Relaxed structures: Pt2SSe3

Sheets with different numbers of (001) layers were taken from layered Pt2SSe3, stacked as in the bulk. Indices refer to the conventional cell of the ordered crystal (P2/m). On the hexagonal axes of the simpler crystal in which S and Se aren't told apart, (001) is of the type {0001}. Each sheet stands free in vacuum, and its atoms and in-plane lattice relaxed.

Pt2SSe3 (P2/m), relaxed in PBE+D3(BJ) (VASP):
{"group": "P2/m", "cell": {"a": 6.447, "b": 3.721, "c": 9.598, "beta": 90.46}, "sites": [["Pt", "2m", 0.0023, 0, 0.245], ["Pt", "2n", 0.4939, 0.5, 0.2431], ["S", "2m", 0.3285, 0, 0.1235], ["Se", "2m", 0.3331, 0, 0.6256], ["Se", "2n", 0.1655, 0.5, 0.3837], ["Se", "2n", 0.1681, 0.5, 0.892]]}

A sheet of Pt2SSe3 (P2/m), 1 layer, relaxed in PBE+D3(BJ) (VASP):
12
Lattice="3.6827 0 0 0 6.3791 0 0 0 20.366" pbc="T T F"
Se 1.841 1.034 6.396
Se 0 4.239 6.481
Pt 0 0.006 7.773
Pt 1.841 3.142 7.782
S 0 2.1 8.943
Se 1.841 5.301 9.093
Se 1.841 1.078 11.273
S 0 4.279 11.423
Pt 1.841 3.237 12.584
Pt 0 6.373 12.593
Se 0 2.14 13.885
Se 1.841 5.345 13.97

A sheet of Pt2SSe3 (P2/m), 2 layers, relaxed in PBE+D3(BJ) (VASP):
24
Lattice="3.7004 0 0 0 6.4126 0 0 0 29.9634" pbc="T T F"
Se 1.85 1.048 6.378
Se 0 4.269 6.467
Pt 0 0.015 7.746
Pt 1.85 3.165 7.758
S 0 2.117 8.909
Se 1.85 5.34 9.057
Se 1.85 1.092 11.181
S 0 4.316 11.332
Pt 0 0.007 12.508
Pt 1.85 3.266 12.492
Se 0 2.167 13.764
Se 1.85 5.383 13.851
Se 1.85 1.106 16.112
Se 0 4.322 16.199
Pt 0 0.069 17.456
Pt 1.85 3.223 17.471
S 0 2.173 18.632
Se 1.85 5.397 18.783
Se 1.85 1.149 20.906
S 0 4.372 21.054
Pt 0 0.061 22.217
Pt 1.85 3.324 22.205
Se 0 2.22 23.496
Se 1.85 5.441 23.585
